Crystal record: MgGe3O7 (C2)

The starting structure is that of In2Si2O7 (C2/m), with In replaced by equal parts of Mg and Ge and Si replaced by Ge in one ordered arrangement.

How was it computed?
We optimised the atoms and lattice with plane-wave r2SCAN in VASP, keeping the symmetry. We then ran the hybrid HSE06@PBE (GPAW) on the result. For comparison we relaxed it with PBEsol (VASP).

Computing times, on virtual CPUs of a shared Intel Xeon server
Method | k-points | One run
r2SCAN (VASP) | 5×5×5 | not given
r2SCAN (GPAW) | 5×5×5 | 8.2 min on 2 CPUs
PBEsol (VASP) | 5×5×5 | not given
SCAN (GPAW) | 5×5×5 | 8.2 min on 2 CPUs
HSE06@PBE (GPAW) | 3×3×3 | 2.6 min on 2 CPUs
One run is the wall time to compute the 11-atom cell from scratch, at fixed geometry with those k-points, plus any analysis of its bands, orbitals and charges, which differs between methods.

A machine-learned potential finds that this structure, once disturbed, distorts and gains at least 22 meV per atom.

Where are the atoms?
data_MgGe3O7
_symmetry_space_group_name_H-M 'C2'
_symmetry_Int_Tables_number 5
_cell_length_a 6.55
_cell_length_b 8.088
_cell_length_c 4.738
_cell_angle_alpha 90
_cell_angle_beta 103.37
_cell_angle_gamma 90
loop_
_atom_site_label
_atom_site_fract_x
_atom_site_fract_y
_atom_site_fract_z
O1 0.2558 0.8446 0.1525
O2 0.1584 0.1845 0.2594
O3 0 0.8932 0.5
O4 0.0925 0.5139 0.2606
Mg1 0 0.7098 0
Ge1 0.2821 0.4909 0.5876
Ge2 0 0.3292 0

What does the calculation predict?
Band gap (eV): r2SCAN gives 3.56, HSE06@PBE gives 4.72, PBEsol gives 2.80
Formation energy (eV/atom): r2SCAN gives −2.039, PBEsol gives −1.936
Volume per atom (Å³): r2SCAN gives 11.10, PBEsol gives 11.17
Harmonic-mean electron mass (m_e): r2SCAN gives 0.317, PBEsol gives 0.298

In r2SCAN the gap is indirect; the valence edge is mainly O p; the conduction edge is mainly Ge s and O s.

What is known of its stability?
At 0 K, the machine-learned potential MACE-MPA-0+D3(BJ) finds it unstable, with imaginary vibration at the zone centre (down to 123i cm⁻¹).